Relaxed structures: W3MoO12

One point defect at a time was put into W3MoO12: O vacancy (site 1 of 5); H interstitial. The perfect cell has 32 atoms. Its lattice was held, and the atoms relaxed.

A neutral O vacancy (site 1 of 5) in W3MoO12 (Pmm2), 32-atom cell, spin-polarized, relaxed in PBE (VASP):
{"group": "Amm2", "cell": {"a": 10.701, "b": 10.696, "c": 8.04}, "sites": [["Mo", "2a", 0, 0, 0.2803], ["Mo", "2a", 0, 0, 0.7336], ["O", "2a", 0, 0, 0.5066], ["O", "2b", 0.5, 0, 0.0061], ["O", "2b", 0.5, 0, 0.5033], ["O", "8f", 0.1219, 0.1225, 0.2388], ["O", "8f", 0.1228, 0.1239, 0.763], ["O", "8f", 0.2463, 0.2417, 0.4996], ["O", "8f", 0.3741, 0.125, 0.2474], ["O", "8f", 0.3742, 0.1252, 0.7555], ["W", "2b", 0.5, 0, 0.2828], ["W", "2b", 0.5, 0, 0.7862], ["W", "8f", 0.2506, 0.2497, 0.7207]]}

A neutral H interstitial in W3MoO12 (Pmm2), 32-atom cell, spin-polarized, relaxed in PBE (VASP) (doubtful: the cells may differ in a second way, such as a distortion that only some of them made, so their differences needn't come from the stated change):
{"group": "Amm2", "cell": {"a": 10.701, "b": 10.696, "c": 8.04}, "sites": [["H", "2b", 0.5, 0, 0.2486], ["Mo", "4d", 0, 0.2379, 0.0382], ["O", "4c", 0.2468, 0, 0.747], ["O", "4c", 0.2499, 0, 0.2459], ["O", "4d", 0, 0.2483, 0.7516], ["O", "4e", 0.5, 0.2491, 0.2527], ["O", "8f", 0.1231, 0.1267, 0.4955], ["O", "8f", 0.1251, 0.124, 0.0053], ["O", "8f", 0.3734, 0.1234, 0.5043], ["O", "8f", 0.3758, 0.1265, 0.9949], ["W", "4c", 0.2373, 0, 0.4657], ["W", "4c", 0.2606, 0, 0.9663], ["W", "4e", 0.5, 0.2383, 0.5333]]}
